Computed properties of Hf4TeSe3H4I4 (R3m)

This crystal was modelled from HfTeHI (R3m) by replacing 75% of the Te by Se in an ordered pattern.

Method
We optimised the atoms and lattice with plane-wave HSE06+D3 in VASP, keeping the symmetry. We then ran G0W0@PBEsol (VASP) on the result.

Computing times, on virtual CPUs of a shared AMD EPYC server
Method | k-points | One run
HSE06+D3 (VASP) | 2×2×2 | not given
r2SCAN+D3(BJ) (our DFT code) | 5×5×5 | 2.7 min on 2 CPUs
SCAN+rVV10 (VASP) | 5×5×5 | not given
r2SCAN+D3(BJ)+SOC (our DFT code) | 5×5×5 | 4.2 min on 4 CPUs
PBE0-1/3 (our DFT code) | 3×3×3 | 2.6 min on 2 CPUs
G0W0@PBEsol (VASP) | 2×2×2 | not given
evGW0@r2SCAN (VASP) | 2×2×2 | not given
One run is the wall time to compute the 16-atom cell from scratch, at fixed geometry with those k-points, plus any analysis of its bands, orbitals and charges, which differs between methods. Semilocal runs correct the energies, forces and stresses of HSE06+D3 (VASP) for a coarse k-mesh, and a single run's time leaves them out.

The G0W0@PBEsol k-mesh misses a band edge, which was reached by a step of 0.33 eV along the r2SCAN+D3(BJ) bands. Spin-orbit coupling is left out of the properties listed below, though the crystal holds I and Te. HSE06+D3 (VASP): In tests on layered crystals, this functional mostly had a layer's own lattice within 1%, but put the layers 2 to 3% too far apart. The HSE06+D3 k-mesh is coarse, which can put its gap about 0.05 eV off.

Structure
data_Hf4TeSe3H4I4
_symmetry_space_group_name_H-M 'R3m'
_symmetry_Int_Tables_number 160
_cell_length_a 7.309
_cell_length_b 7.309
_cell_length_c 21.807
_cell_angle_alpha 90
_cell_angle_beta 90
_cell_angle_gamma 120
loop_
_atom_site_label
_atom_site_fract_x
_atom_site_fract_y
_atom_site_fract_z
H1 0.3302 0.1651 0.3312
H2 0 0 0.6628
Se1 0.334 0.167 0.079
Te1 0 0 0.4237
I1 0.501 0.0021 0.2407
I2 0 0 0.2412
Hf1 0 0 0.0041
Hf2 0.5016 0.0033 0.0032

Properties
Property | Method and value
Band gap (eV) | HSE06+D3 gives 2.35, G0W0@PBEsol gives 2.58
Volume per atom (Å³) | HSE06+D3 gives 21.02

In HSE06+D3 the gap is indirect. The self-consistent evGW0@r2SCAN in the program VASP gives a band gap of 2.82 eV. PBE0-1/3 typically makes a semiconductor's gap 1.1 eV too wide. The hybrid PBE0-1/3 in our DFT code disagrees on the band gap, giving 3.46 eV. LDA in the program GPAW disagrees on the band gap, giving 1.51 eV.

Stability
At 0 K, rVV10 in our DFT code finds no imaginary vibration at the zone centre.